Relaxed structures: MgZnCdHgSe4

In MgZnCdHgSe4, every Hg atom was replaced by Be or Sn. Each began in the structure of MgZnCdHgSe4, and the atoms and the lattice relaxed within its symmetry.

MgZnCdHgSe4 (I-4), relaxed in HSE06 (our DFT code):
{"group": "I-4", "cell": {"a": 5.997, "c": 11.96}, "sites": [["Cd", "2b", 0, 0, 0.5], ["Hg", "2a", 0, 0, 0], ["Mg", "2c", 0, 0.5, 0.25], ["Se", "8g", 0.2415, 0.2561, 0.6339], ["Zn", "2d", 0, 0.5, 0.75]]}

MgZnCdHgSe4 (I-4), relaxed in LDA (SIESTA):
{"group": "I-4", "cell": {"a": 5.926, "c": 11.773}, "sites": [["Cd", "2b", 0, 0, 0.5], ["Hg", "2a", 0, 0, 0], ["Mg", "2c", 0, 0.5, 0.25], ["Se", "8g", 0.2393, 0.2565, 0.6335], ["Zn", "2d", 0, 0.5, 0.75]]}

MgZnCdBeSe4 (I-4), relaxed in PBEsol (our DFT code):
{"group": "I-4", "cell": {"a": 5.732, "c": 11.161}, "sites": [["Be", "2a", 0, 0, 0], ["Cd", "2b", 0, 0, 0.5], ["Mg", "2c", 0, 0.5, 0.25], ["Se", "8g", 0.2118, 0.7707, 0.8796], ["Zn", "2d", 0, 0.5, 0.75]]}

MgZnCdBeSe4 (I-4), relaxed in r2SCAN (our DFT code):
{"group": "I-4", "cell": {"a": 5.772, "c": 11.203}, "sites": [["Be", "2a", 0, 0, 0], ["Cd", "2b", 0, 0, 0.5], ["Mg", "2c", 0, 0.5, 0.25], ["Se", "8g", 0.2129, 0.7716, 0.8788], ["Zn", "2d", 0, 0.5, 0.75]]}

MgZnCdSnSe4 (I-4), relaxed in PBEsol (our DFT code):
{"group": "I-4", "cell": {"a": 6.056, "c": 12.268}, "sites": [["Cd", "2b", 0, 0, 0.5], ["Mg", "2c", 0, 0.5, 0.25], ["Se", "8g", 0.2239, 0.2423, 0.6404], ["Sn", "2a", 0, 0, 0], ["Zn", "2d", 0, 0.5, 0.75]]}

MgZnCdSnSe4 (I-4), relaxed in r2SCAN (our DFT code):
{"group": "I-4", "cell": {"a": 6.084, "c": 12.382}, "sites": [["Cd", "2b", 0, 0, 0.5], ["Mg", "2c", 0, 0.5, 0.25], ["Se", "8g", 0.2249, 0.2413, 0.6411], ["Sn", "2a", 0, 0, 0], ["Zn", "2d", 0, 0.5, 0.75]]}

MgZnCdSnSe4 (I-4), relaxed in LDA (SIESTA):
{"group": "I-4", "cell": {"a": 6.037, "c": 12.217}, "sites": [["Cd", "2b", 0, 0, 0.5], ["Mg", "2c", 0, 0.5, 0.25], ["Se", "8g", 0.2235, 0.2406, 0.6404], ["Sn", "2a", 0, 0, 0], ["Zn", "2d", 0, 0.5, 0.75]]}
